Relaxed structures: Cd4BeTe5

A uniaxial stress strained Cd4BeTe5 along [0001]. Positive strain is tensile. Indices refer to the conventional cell of the ordered crystal (R3m). On the cubic axes of the simpler crystal in which Be and Cd aren't told apart, [0001] is of the type <111>. The atoms and the rest of the lattice relaxed, so that the only stress is the imposed one.

Cd4BeTe5 (R3m), relaxed in r2SCAN:
{"group": "R3m", "cell": {"a": 4.507, "c": 55.803}, "sites": [["Be", "3a", 0, 0, 0.2012], ["Cd", "3a", 0, 0, 0.4022], ["Cd", "3a", 0, 0, 0.5968], ["Cd", "3a", 0, 0, 0.8051], ["Cd", "3a", 0, 0, 0.9995], ["Te", "3a", 0, 0, 0.05], ["Te", "3a", 0, 0, 0.2447], ["Te", "3a", 0, 0, 0.4527], ["Te", "3a", 0, 0, 0.6472], ["Te", "3a", 0, 0, 0.8558]]}

Cd4BeTe5 (R3m), -1% uniaxial strain along [0001], relaxed in r2SCAN:
{"group": "R3m", "cell": {"a": 4.522, "c": 55.247}, "sites": [["Be", "3a", 0, 0, 0.2011], ["Cd", "3a", 0, 0, 0.4021], ["Cd", "3a", 0, 0, 0.5966], ["Cd", "3a", 0, 0, 0.8049], ["Cd", "3a", 0, 0, 0.9993], ["Te", "3a", 0, 0, 0.0501], ["Te", "3a", 0, 0, 0.2448], ["Te", "3a", 0, 0, 0.4528], ["Te", "3a", 0, 0, 0.6474], ["Te", "3a", 0, 0, 0.8559]]}

Cd4BeTe5 (R3m), -1% uniaxial strain along [0001], relaxed in PBEsol:
{"group": "R3m", "cell": {"a": 4.475, "c": 54.649}, "sites": [["Be", "3a", 0, 0, 0.7992], ["Cd", "3a", 0, 0, 0.0007], ["Cd", "3a", 0, 0, 0.195], ["Cd", "3a", 0, 0, 0.4034], ["Cd", "3a", 0, 0, 0.5979], ["Te", "3a", 0, 0, 0.1439], ["Te", "3a", 0, 0, 0.3526], ["Te", "3a", 0, 0, 0.5471], ["Te", "3a", 0, 0, 0.7553], ["Te", "3a", 0, 0, 0.9498]]}

Cd4BeTe5 (R3m), +1% uniaxial strain along [0001], relaxed in r2SCAN:
{"group": "R3m", "cell": {"a": 4.493, "c": 56.364}, "sites": [["Be", "3a", 0, 0, 0.7987], ["Cd", "3a", 0, 0, 0.0003], ["Cd", "3a", 0, 0, 0.1947], ["Cd", "3a", 0, 0, 0.4031], ["Cd", "3a", 0, 0, 0.5976], ["Te", "3a", 0, 0, 0.1443], ["Te", "3a", 0, 0, 0.353], ["Te", "3a", 0, 0, 0.5474], ["Te", "3a", 0, 0, 0.7555], ["Te", "3a", 0, 0, 0.9502]]}

Cd4BeTe5 (R3m), +1% uniaxial strain along [0001], relaxed in PBEsol:
{"group": "R3m", "cell": {"a": 4.447, "c": 55.753}, "sites": [["Be", "3a", 0, 0, 0.799], ["Cd", "3a", 0, 0, 0.0003], ["Cd", "3a", 0, 0, 0.1946], ["Cd", "3a", 0, 0, 0.4031], ["Cd", "3a", 0, 0, 0.5975], ["Te", "3a", 0, 0, 0.1442], ["Te", "3a", 0, 0, 0.353], ["Te", "3a", 0, 0, 0.5474], ["Te", "3a", 0, 0, 0.7556], ["Te", "3a", 0, 0, 0.9502]]}

Cd4BeTe5 (R3m), +2% uniaxial strain along [0001], relaxed in r2SCAN:
{"group": "R3m", "cell": {"a": 4.48, "c": 56.922}, "sites": [["Be", "3a", 0, 0, 0.7987], ["Cd", "3a", 0, 0, 0.0002], ["Cd", "3a", 0, 0, 0.1945], ["Cd", "3a", 0, 0, 0.4029], ["Cd", "3a", 0, 0, 0.5974], ["Te", "3a", 0, 0, 0.1445], ["Te", "3a", 0, 0, 0.3531], ["Te", "3a", 0, 0, 0.5476], ["Te", "3a", 0, 0, 0.7557], ["Te", "3a", 0, 0, 0.9503]]}

Cd4BeTe5 (R3m), +2% uniaxial strain along [0001], relaxed in PBEsol:
{"group": "R3m", "cell": {"a": 4.433, "c": 56.305}, "sites": [["Be", "3a", 0, 0, 0.7989], ["Cd", "3a", 0, 0, 0.0002], ["Cd", "3a", 0, 0, 0.1945], ["Cd", "3a", 0, 0, 0.4029], ["Cd", "3a", 0, 0, 0.5974], ["Te", "3a", 0, 0, 0.1443], ["Te", "3a", 0, 0, 0.3531], ["Te", "3a", 0, 0, 0.5475], ["Te", "3a", 0, 0, 0.7558], ["Te", "3a", 0, 0, 0.9503]]}

Cd4BeTe5 (R3m), +2% uniaxial strain along [0001], other dimensions held, relaxed in r2SCAN:
{"group": "R3m", "cell": {"a": 4.508, "c": 56.922}, "sites": [["Be", "3a", 0, 0, 0.2014], ["Cd", "3a", 0, 0, 0.4025], ["Cd", "3a", 0, 0, 0.597], ["Cd", "3a", 0, 0, 0.8053], ["Cd", "3a", 0, 0, 0.9997], ["Te", "3a", 0, 0, 0.0497], ["Te", "3a", 0, 0, 0.2445], ["Te", "3a", 0, 0, 0.4525], ["Te", "3a", 0, 0, 0.647], ["Te", "3a", 0, 0, 0.8556]]}

Cd4BeTe5 (R3m), +2% uniaxial strain along [0001], other dimensions held, relaxed in PBEsol:
{"group": "R3m", "cell": {"a": 4.461, "c": 56.305}, "sites": [["Be", "3a", 0, 0, 0.2011], ["Cd", "3a", 0, 0, 0.4025], ["Cd", "3a", 0, 0, 0.597], ["Cd", "3a", 0, 0, 0.8054], ["Cd", "3a", 0, 0, 0.9997], ["Te", "3a", 0, 0, 0.0498], ["Te", "3a", 0, 0, 0.2444], ["Te", "3a", 0, 0, 0.4526], ["Te", "3a", 0, 0, 0.647], ["Te", "3a", 0, 0, 0.8557]]}
